Relaxed structures: HfTa2N

In HfTa2N, every Ta atom was replaced by V, Nb or Mo. Each began in the structure of HfTa2N, and the atoms and the lattice relaxed within its symmetry.

HfTa2N (P4/nmm), relaxed in HSE12s:
{"group": "P4/nmm", "origin": 2, "cell": {"a": 3.288, "c": 11.186}, "sites": [["Hf", "2c", 0.25, 0.25, 0.9025], ["N", "2c", 0.25, 0.25, 0.097], ["Ta", "2c", 0.25, 0.25, 0.2849], ["Ta", "2c", 0.25, 0.25, 0.5739]]}

HfV2N (P4/nmm), relaxed in HSE12s:
{"group": "P4/nmm", "origin": 2, "cell": {"a": 3.184, "c": 9.933}, "sites": [["Hf", "2c", 0.25, 0.25, 0.8808], ["N", "2c", 0.25, 0.25, 0.1062], ["V", "2c", 0.25, 0.25, 0.3096], ["V", "2c", 0.25, 0.25, 0.5757]]}

HfNb2N (P4/nmm), relaxed in HSE12s:
{"group": "P4/nmm", "origin": 2, "cell": {"a": 3.282, "c": 11.132}, "sites": [["Hf", "2c", 0.25, 0.25, 0.8999], ["N", "2c", 0.25, 0.25, 0.095], ["Nb", "2c", 0.25, 0.25, 0.2871], ["Nb", "2c", 0.25, 0.25, 0.5749]]}

HfMo2N (P4/nmm), relaxed in r2SCAN:
{"group": "P4/nmm", "origin": 2, "cell": {"a": 3.164, "c": 10.997}, "sites": [["Hf", "2c", 0.25, 0.25, 0.8862], ["Mo", "2c", 0.25, 0.25, 0.2951], ["Mo", "2c", 0.25, 0.25, 0.577], ["N", "2c", 0.25, 0.25, 0.0916]]}

HfMo2N (P4/nmm), relaxed in PBEsol:
{"group": "P4/nmm", "origin": 2, "cell": {"a": 3.148, "c": 10.901}, "sites": [["Hf", "2c", 0.25, 0.25, 0.8877], ["Mo", "2c", 0.25, 0.25, 0.2945], ["Mo", "2c", 0.25, 0.25, 0.5764], ["N", "2c", 0.25, 0.25, 0.0927]]}

HfMo2N (P4/nmm), relaxed in HSE12s:
{"group": "P4/nmm", "origin": 2, "cell": {"a": 3.153, "c": 10.926}, "sites": [["Hf", "2c", 0.25, 0.25, 0.8862], ["Mo", "2c", 0.25, 0.25, 0.2964], ["Mo", "2c", 0.25, 0.25, 0.5781], ["N", "2c", 0.25, 0.25, 0.0924]]}

HfMo2N (P4/nmm), relaxed in HSE06:
{"group": "P4/nmm", "origin": 2, "cell": {"a": 3.158, "c": 10.944}, "sites": [["Hf", "2c", 0.25, 0.25, 0.8861], ["Mo", "2c", 0.25, 0.25, 0.2964], ["Mo", "2c", 0.25, 0.25, 0.578], ["N", "2c", 0.25, 0.25, 0.0923]]}

HfV2N (P4/nmm), held on the lattice of HfTa2N, spin-polarized, relaxed in PBEsol:
{"group": "P4/nmm", "origin": 2, "cell": {"a": 3.261, "c": 11.148}, "sites": [["Hf", "2c", 0.25, 0.25, 0.8955], ["N", "2c", 0.25, 0.25, 0.1053], ["V", "2c", 0.25, 0.25, 0.3015], ["V", "2c", 0.25, 0.25, 0.5748]]}
